Trigonal Cs2CuInCl6 from first principles

This crystal was derived from Cs2CuAlCl6 (P-3m1; itself made from CsCdBr3 by substitution) by replacing Al by In.

Method
The geometry is from PBEsol (GPAW, 550 eV cutoff) under symmetry constraints. Single-point runs followed with the hybrid PBE0 (VASP). Values from the machine-learned potential PET-OMAD-S follow a separate relaxation.

Computing times, on virtual CPUs of a shared server
Method | k-points | One run
PBEsol (GPAW) | 4×4×4 | 3.3 min on 2 CPUs
r2SCAN (VASP) | 4×4×4 | not given
PBE0 (VASP) | 2×2×2 | not given
PET-OMAD-S | n/a | under 1 s on 1 CPU
One run is the wall time to compute the 10-atom cell from scratch, at fixed geometry with those k-points, plus any analysis of its bands, orbitals and charges, which differs between methods.

A machine-learned potential finds that this structure, once disturbed, distorts and gains at least 20 meV per atom.

Structure
The crystal is trigonal (P-3m1). Its primitive cell in JSON:
{"lattice_angstrom": [[7.2256, 0.0, 0.0], [-3.6128, 6.2576, 0.0], [0.0, 0.0, 6.0786]], "species": ["In", "Cl", "Cl", "Cl", "Cl", "Cl", "Cl", "Cu", "Cs", "Cs"], "fractional": [[0.0, 0.0, 0.5], [0.1619, 0.8381, 0.2534], [0.3237, 0.1619, 0.7466], [0.8381, 0.6763, 0.7466], [0.1619, 0.3237, 0.2534], [0.6763, 0.8381, 0.2534], [0.8381, 0.1619, 0.7466], [0.0, 0.0, 0.0], [0.3333, 0.6667, 0.7509], [0.6667, 0.3333, 0.2491]]}

Properties
Method | Band gap (eV) | Formation energy (eV/atom) | Volume per atom (Å³) | Highest TO phonon at Γ (cm⁻¹)
PBEsol | 1.03 | −1.425 | 27.48 | 268
PBE0 | 3.72 | n/a | n/a | n/a
PET-OMAD-S | n/a | −1.404 | 27.60 | 270

In PBEsol the gap is nearly direct; the valence edge is mainly Cu d; the conduction edge is mainly In s and Cl p.

Stability
At 0 K, PBEsol finds it unstable, with imaginary vibration at the zone centre (down to 28i cm⁻¹).